Relaxed structures: Sr15CaSb4As4

A second Ca atom was put on Sr sites at different distances from the first, in Ca-doped Sr4SbAs. All runs used one cell of 24 atoms, in which the atoms and the lattice relaxed.

Sr15CaSb4As4 (Imm2), relaxed in r2SCAN:
{"group": "Imm2", "cell": {"a": 10.73, "b": 10.737, "c": 15.274}, "sites": [["As", "4d", 0, 0.2453, 0.4976], ["As", "4d", 0, 0.2509, 0.0005], ["Ca", "2a", 0, 0, 0.3816], ["Sb", "4c", 0.2444, 0, 0.2524], ["Sb", "4c", 0.2486, 0.5, 0.2495], ["Sr", "2a", 0, 0, 0.1182], ["Sr", "2a", 0, 0, 0.6173], ["Sr", "2a", 0, 0, 0.8809], ["Sr", "2b", 0, 0.5, 0.118], ["Sr", "2b", 0, 0.5, 0.3827], ["Sr", "2b", 0, 0.5, 0.6196], ["Sr", "2b", 0, 0.5, 0.8805], ["Sr", "8e", 0.2491, 0.2509, 0.6186], ["Sr", "8e", 0.2491, 0.2494, 0.3817]]}

Sr15CaSb4As4 (Imm2), relaxed in PBEsol:
{"group": "Imm2", "cell": {"a": 10.61, "b": 10.617, "c": 15.105}, "sites": [["As", "4d", 0, 0.2458, 0.498], ["As", "4d", 0, 0.2507, 0.0002], ["Ca", "2a", 0, 0, 0.3809], ["Sb", "4c", 0.2454, 0, 0.2522], ["Sb", "4c", 0.2494, 0.5, 0.2497], ["Sr", "2a", 0, 0, 0.1188], ["Sr", "2a", 0, 0, 0.6171], ["Sr", "2a", 0, 0, 0.8811], ["Sr", "2b", 0, 0.5, 0.1185], ["Sr", "2b", 0, 0.5, 0.382], ["Sr", "2b", 0, 0.5, 0.6194], ["Sr", "2b", 0, 0.5, 0.8808], ["Sr", "8e", 0.2487, 0.2493, 0.3816], ["Sr", "8e", 0.2496, 0.2507, 0.6187]]}

Sr7CaSb2As2 (Immm), close pair, relaxed in r2SCAN:
{"group": "Immm", "cell": {"a": 10.691, "b": 10.703, "c": 15.218}, "sites": [["As", "4g", 0, 0.2401, 0], ["As", "4h", 0, 0.2517, 0.5], ["Ca", "4i", 0, 0, 0.1167], ["Sb", "8m", 0.2458, 0, 0.2471], ["Sr", "4i", 0, 0, 0.3811], ["Sr", "4j", 0, 0.5, 0.1184], ["Sr", "4j", 0, 0.5, 0.3809], ["Sr", "16o", 0.2483, 0.2503, 0.1184]]}

Sr7CaSb2As2 (Immm), close pair, relaxed in PBEsol:
{"group": "Immm", "cell": {"a": 10.573, "b": 10.584, "c": 15.053}, "sites": [["As", "4g", 0, 0.241, 0], ["As", "4h", 0, 0.2513, 0.5], ["Ca", "4i", 0, 0, 0.1169], ["Sb", "8m", 0.246, 0, 0.2474], ["Sr", "4i", 0, 0, 0.3809], ["Sr", "4j", 0, 0.5, 0.1187], ["Sr", "4j", 0, 0.5, 0.3809], ["Sr", "16o", 0.2484, 0.25, 0.1185]]}

Sr7CaSb2As2 (C2), middle pair, relaxed in r2SCAN:
{"group": "C2", "cell": {"a": 15.128, "b": 15.129, "c": 10.723, "beta": 134.78}, "sites": [["As", "2b", 0, 0.5043, 0.5], ["As", "2b", 0, 0.9992, 0.5], ["As", "4c", 0.2444, 0.7481, 0.4943], ["Ca", "4c", 0.0065, 0.6245, 0.2628], ["Sb", "2a", 0, 0.5052, 0], ["Sb", "2a", 0, 0.9987, 0], ["Sb", "4c", 0.2438, 0.7478, 0.9943], ["Sr", "4c", 0.0054, 0.3762, 0.2615], ["Sr", "4c", 0.0059, 0.1261, 0.2617], ["Sr", "4c", 0.0071, 0.8745, 0.2642], ["Sr", "4c", 0.2415, 0.6246, 0.7344], ["Sr", "4c", 0.2419, 0.3748, 0.7351], ["Sr", "4c", 0.2436, 0.1248, 0.736], ["Sr", "4c", 0.2456, 0.8748, 0.7392]]}

Sr7CaSb2As2 (C2), middle pair, relaxed in PBEsol:
{"group": "C2", "cell": {"a": 14.961, "b": 14.961, "c": 10.608, "beta": 134.79}, "sites": [["As", "2b", 0, 0.5038, 0.5], ["As", "2b", 0, 0.9994, 0.5], ["As", "4c", 0.2453, 0.7482, 0.4955], ["Ca", "4c", 0.006, 0.6249, 0.2614], ["Sb", "2a", 0, 0.5043, 0], ["Sb", "2a", 0, 0.9995, 0], ["Sb", "4c", 0.245, 0.7479, 0.995], ["Sr", "4c", 0.0054, 0.3764, 0.2618], ["Sr", "4c", 0.0059, 0.1257, 0.262], ["Sr", "4c", 0.0068, 0.8741, 0.2633], ["Sr", "4c", 0.2409, 0.6246, 0.7339], ["Sr", "4c", 0.2429, 0.3747, 0.7364], ["Sr", "4c", 0.2446, 0.1251, 0.7372], ["Sr", "4c", 0.2448, 0.875, 0.7386]]}

Sr7CaSb2As2 (Imma), far pair, relaxed in r2SCAN:
{"group": "Imma", "cell": {"a": 10.689, "b": 10.702, "c": 15.223}, "sites": [["As", "8h", 0, 0.0061, 0.7467], ["Ca", "4e", 0, 0.25, 0.6325], ["Sb", "8i", 0.2421, 0.25, 0.5031], ["Sr", "4e", 0, 0.25, 0.1292], ["Sr", "4e", 0, 0.25, 0.3663], ["Sr", "4e", 0, 0.25, 0.8689], ["Sr", "16j", 0.2493, 0.0005, 0.1316]]}

Sr7CaSb2As2 (Imma), far pair, relaxed in PBEsol:
{"group": "Imma", "cell": {"a": 10.572, "b": 10.584, "c": 15.055}, "sites": [["As", "8h", 0, 0.0051, 0.7524], ["Ca", "4e", 0, 0.25, 0.8689], ["Sb", "8i", 0.2446, 0.25, 0.9974], ["Sr", "4e", 0, 0.25, 0.132], ["Sr", "4e", 0, 0.25, 0.3698], ["Sr", "4e", 0, 0.25, 0.6321], ["Sr", "16j", 0.2492, 0, 0.1314]]}
